Relaxed structures: RhPdAgIn

In RhPdAgIn, one Pd atom in 8 was replaced by Li or Ni. All runs used one cell of 32 atoms, in which the atoms and the lattice relaxed.

RhPdAgIn (F-43m), relaxed in PBEsol (VASP):
{"group": "F-43m", "cell": {"a": 6.333}, "sites": [["Ag", "4d", 0.25, 0.25, 0.75], ["In", "4c", 0.25, 0.25, 0.25], ["Pd", "4b", 0, 0, 0.5], ["Rh", "4a", 0, 0, 0]]}

RhPdAgIn (F-43m), relaxed in vdW-DF3-opt2 (Quantum ESPRESSO):
{"group": "F-43m", "cell": {"a": 6.382}, "sites": [["Ag", "4d", 0.25, 0.25, 0.75], ["In", "4c", 0.25, 0.25, 0.25], ["Pd", "4b", 0, 0, 0.5], ["Rh", "4a", 0, 0, 0]]}

Li substituting for Pd in RhPdAgIn (F-43m), 1 in 8, relaxed in r2SCAN (VASP):
{"group": "F-43m", "cell": {"a": 12.768}, "sites": [["Ag", "16e", 0.1251, 0.1251, 0.1251], ["Ag", "16e", 0.1275, 0.1275, 0.6275], ["In", "16e", 0.1237, 0.1237, 0.8763], ["In", "16e", 0.1248, 0.1248, 0.3752], ["Li", "4d", 0.25, 0.25, 0.75], ["Pd", "4c", 0.25, 0.25, 0.25], ["Pd", "24f", 0, 0, 0.2513], ["Rh", "4a", 0, 0, 0], ["Rh", "4b", 0, 0, 0.5], ["Rh", "24g", 0.0008, 0.25, 0.75]]}

Li substituting for Pd in RhPdAgIn (F-43m), 1 in 8, relaxed in PBEsol (VASP):
{"group": "F-43m", "cell": {"a": 12.661}, "sites": [["Ag", "16e", 0.1251, 0.1251, 0.1251], ["Ag", "16e", 0.1275, 0.1275, 0.6275], ["In", "16e", 0.124, 0.124, 0.876], ["In", "16e", 0.1248, 0.1248, 0.3752], ["Li", "4d", 0.25, 0.25, 0.75], ["Pd", "4c", 0.25, 0.25, 0.25], ["Pd", "24f", 0, 0, 0.2512], ["Rh", "4a", 0, 0, 0], ["Rh", "4b", 0, 0, 0.5], ["Rh", "24g", 0.0003, 0.25, 0.75]]}

Li substituting for Pd in RhPdAgIn (F-43m), 1 in 8, relaxed in vdW-DF3-opt2 (Quantum ESPRESSO):
{"group": "F-43m", "cell": {"a": 12.758}, "sites": [["Ag", "16e", 0.1251, 0.1251, 0.1251], ["Ag", "16e", 0.1278, 0.1278, 0.6278], ["In", "16e", 0.1239, 0.1239, 0.8761], ["In", "16e", 0.1248, 0.1248, 0.3752], ["Li", "4d", 0.25, 0.25, 0.75], ["Pd", "4c", 0.25, 0.25, 0.25], ["Pd", "24f", 0, 0, 0.2514], ["Rh", "4a", 0, 0, 0], ["Rh", "4b", 0, 0, 0.5], ["Rh", "24g", 0.0004, 0.25, 0.75]]}

Ni substituting for Pd in RhPdAgIn (F-43m), 1 in 8, relaxed in r2SCAN (VASP):
{"group": "F-43m", "cell": {"a": 12.741}, "sites": [["Ag", "16e", 0.1248, 0.1248, 0.1248], ["Ag", "16e", 0.1274, 0.1274, 0.6274], ["In", "16e", 0.1247, 0.1247, 0.3753], ["In", "16e", 0.1265, 0.1265, 0.8735], ["Ni", "4d", 0.25, 0.25, 0.75], ["Pd", "4c", 0.25, 0.25, 0.25], ["Pd", "24f", 0, 0, 0.2504], ["Rh", "4a", 0, 0, 0], ["Rh", "4b", 0, 0, 0.5], ["Rh", "24g", 0.0001, 0.25, 0.75]]}

Ni substituting for Pd in RhPdAgIn (F-43m), 1 in 8, relaxed in PBEsol (VASP):
{"group": "F-43m", "cell": {"a": 12.638}, "sites": [["Ag", "16e", 0.1248, 0.1248, 0.1248], ["Ag", "16e", 0.1273, 0.1273, 0.6273], ["In", "16e", 0.1248, 0.1248, 0.3752], ["In", "16e", 0.1265, 0.1265, 0.8735], ["Ni", "4d", 0.25, 0.25, 0.75], ["Pd", "4c", 0.25, 0.25, 0.25], ["Pd", "24f", 0, 0, 0.2504], ["Rh", "4a", 0, 0, 0], ["Rh", "4b", 0, 0, 0.5], ["Rh", "24g", 0.0001, 0.25, 0.25]]}

Ni substituting for Pd in RhPdAgIn (F-43m), 1 in 8, relaxed in vdW-DF3-opt2 (Quantum ESPRESSO):
{"group": "F-43m", "cell": {"a": 12.732}, "sites": [["Ag", "16e", 0.1248, 0.1248, 0.1248], ["Ag", "16e", 0.1274, 0.1274, 0.6274], ["In", "16e", 0.1247, 0.1247, 0.3753], ["In", "16e", 0.1265, 0.1265, 0.8735], ["Ni", "4d", 0.25, 0.25, 0.75], ["Pd", "4c", 0.25, 0.25, 0.25], ["Pd", "24f", 0, 0, 0.2504], ["Rh", "4a", 0, 0, 0], ["Rh", "4b", 0, 0, 0.5], ["Rh", "24g", 0.0001, 0.25, 0.25]]}
